Relaxed structures: WMo2Ru5

One point defect at a time was put into WMo2Ru5: W vacancy; Mo-on-W antisite; B interstitial. The perfect cell has 32 atoms. Its lattice was held, and the atoms relaxed.

A neutral W vacancy in WMo2Ru5 (Fmm2), 32-atom cell, relaxed in r2SCAN:
{"group": "Imm2", "cell": {"a": 8.812, "b": 11.042, "c": 9.42}, "sites": [["Mo", "4c", 0.2307, 0, 0.324], ["Mo", "4c", 0.2402, 0.5, 0.33], ["Mo", "8e", 0.2328, 0.25, 0.8235], ["Ru", "2a", 0, 0, 0.4957], ["Ru", "2b", 0, 0.5, 0.4948], ["Ru", "4d", 0, 0.1208, 0.7467], ["Ru", "4d", 0, 0.1303, 0.2476], ["Ru", "4d", 0, 0.2527, 0.998], ["Ru", "4d", 0, 0.3759, 0.2466], ["Ru", "4d", 0, 0.3787, 0.7445], ["Ru", "8e", 0.2454, 0.1221, 0.0706], ["Ru", "8e", 0.2497, 0.3761, 0.0706], ["W", "2b", 0, 0.5, 0.9983], ["W", "4d", 0, 0.2489, 0.4992]]}

A neutral W vacancy in WMo2Ru5 (Fmm2), 32-atom cell, relaxed in PBEsol:
{"group": "Imm2", "cell": {"a": 8.761, "b": 10.988, "c": 9.384}, "sites": [["Mo", "4c", 0.2337, 0, 0.3244], ["Mo", "4c", 0.2426, 0.5, 0.3302], ["Mo", "8e", 0.2357, 0.2503, 0.8237], ["Ru", "2a", 0, 0, 0.4953], ["Ru", "2b", 0, 0.5, 0.4948], ["Ru", "4d", 0, 0.1213, 0.7468], ["Ru", "4d", 0, 0.1292, 0.2464], ["Ru", "4d", 0, 0.2524, 0.9972], ["Ru", "4d", 0, 0.3761, 0.2463], ["Ru", "4d", 0, 0.3782, 0.7442], ["Ru", "8e", 0.2455, 0.1223, 0.0711], ["Ru", "8e", 0.2498, 0.3761, 0.0715], ["W", "2b", 0, 0.5, 0.9972], ["W", "4d", 0, 0.2493, 0.4985]]}

A neutral Mo-on-W antisite in WMo2Ru5 (Fmm2), 32-atom cell, relaxed in r2SCAN:
{"group": "Imm2", "cell": {"a": 8.812, "b": 11.042, "c": 9.42}, "sites": [["Mo", "2a", 0, 0, 0.0001], ["Mo", "4c", 0.2346, 0, 0.3229], ["Mo", "4c", 0.2353, 0.5, 0.3237], ["Mo", "8e", 0.2348, 0.2493, 0.8233], ["Ru", "2a", 0, 0, 0.4953], ["Ru", "2b", 0, 0.5, 0.4955], ["Ru", "4d", 0, 0.1224, 0.7478], ["Ru", "4d", 0, 0.1281, 0.2482], ["Ru", "4d", 0, 0.2499, 0.9954], ["Ru", "4d", 0, 0.3724, 0.2484], ["Ru", "4d", 0, 0.3778, 0.7483], ["Ru", "8e", 0.2498, 0.125, 0.0708], ["Ru", "8e", 0.2499, 0.375, 0.0703], ["W", "2b", 0, 0.5, 0.0015], ["W", "4d", 0, 0.25, 0.5011]]}

A neutral Mo-on-W antisite in WMo2Ru5 (Fmm2), 32-atom cell, relaxed in PBEsol:
{"group": "Imm2", "cell": {"a": 8.761, "b": 10.988, "c": 9.384}, "sites": [["Mo", "2a", 0, 0, 0.999], ["Mo", "4c", 0.2367, 0, 0.3233], ["Mo", "4c", 0.2375, 0.5, 0.324], ["Mo", "8e", 0.2368, 0.2495, 0.8236], ["Ru", "2a", 0, 0, 0.4952], ["Ru", "2b", 0, 0.5, 0.4954], ["Ru", "4d", 0, 0.1227, 0.7475], ["Ru", "4d", 0, 0.1276, 0.2477], ["Ru", "4d", 0, 0.2499, 0.9953], ["Ru", "4d", 0, 0.3727, 0.248], ["Ru", "4d", 0, 0.3774, 0.7479], ["Ru", "8e", 0.2497, 0.1249, 0.0715], ["Ru", "8e", 0.2499, 0.375, 0.0712], ["W", "2b", 0, 0.5, 0.0001], ["W", "4d", 0, 0.25, 0.4997]]}

A neutral B interstitial in WMo2Ru5 (Fmm2), 32-atom cell, relaxed in r2SCAN:
33
Lattice="5.5211 4.406 4.7098 5.5211 -4.406 -4.7098 5.5211 4.406 -4.7098" pbc="T T T"
Ru 9.692 0.001 -7.061
Ru 6.898 2.202 -5.356
Ru 9.666 2.202 -5.356
Ru 12.412 2.204 -5.391
Ru 6.849 -2.161 -5.35
Ru 5.526 0.025 -4.66
W 8.282 0.034 -4.717
Ru 11.038 0.025 -4.66
W 11.079 4.393 -4.714
W 16.526 4.393 -4.714
Ru 8.282 4.344 -4.565
Mo 13.803 2.395 -3.173
Mo 5.548 2.099 -3.058
Mo 11.015 2.099 -3.058
Mo 5.522 -2.134 -3.046
Mo 8.282 2.256 -3.018
Ru 4.174 -0.039 -2.364
Ru 12.392 4.407 -2.351
Ru 6.919 -0.003 -2.34
Ru 9.644 -0.003 -2.34
Ru 6.875 4.409 -2.323
Ru 9.688 4.409 -2.323
B 2.761 1.106 -1.482
Ru 6.894 2.209 -0.654
Ru 9.67 2.209 -0.654
Ru 9.672 6.61 -0.682
Ru 4.193 2.245 -0.64
Ru 8.282 0.043 0.016
W 8.282 4.397 -0.044
Mo 2.761 2.106 1.68
Mo 8.282 2.096 1.658
Mo 5.52 2.272 1.663
Ru 6.868 4.367 2.346

A neutral B interstitial in WMo2Ru5 (Fmm2), 32-atom cell, relaxed in PBEsol:
33
Lattice="5.4942 4.3803 4.6921 5.4942 -4.3803 -4.6921 5.4942 4.3803 -4.6921" pbc="T T T"
Ru 9.64 0.002 -7.031
Ru 12.352 2.191 -5.38
Ru 6.812 -2.144 -5.334
Ru 6.864 2.189 -5.344
Ru 9.619 2.189 -5.344
W 8.241 0.03 -4.688
W 11.022 4.371 -4.685
W 16.449 4.371 -4.685
Ru 5.497 0.025 -4.643
Ru 10.986 0.025 -4.643
Ru 8.241 4.315 -4.543
Mo 13.735 2.362 -3.164
Mo 5.494 -2.136 -3.037
Mo 5.514 2.104 -3.048
Mo 10.968 2.104 -3.048
Mo 8.241 2.23 -3.008
Ru 4.16 -0.042 -2.355
Ru 6.882 -0.003 -2.329
Ru 9.601 -0.003 -2.329
Ru 6.845 4.382 -2.311
Ru 9.637 4.382 -2.311
Ru 12.337 4.382 -2.339
B 2.747 1.095 -1.475
Ru 6.861 2.197 -0.66
Ru 9.622 2.197 -0.66
Ru 9.625 6.572 -0.687
Ru 4.177 2.237 -0.642
Ru 8.241 0.041 0.016
W 8.241 4.377 -0.023
Mo 8.241 2.096 1.648
Mo 2.747 2.108 1.669
Mo 5.494 2.244 1.655
Ru 6.829 4.338 2.337
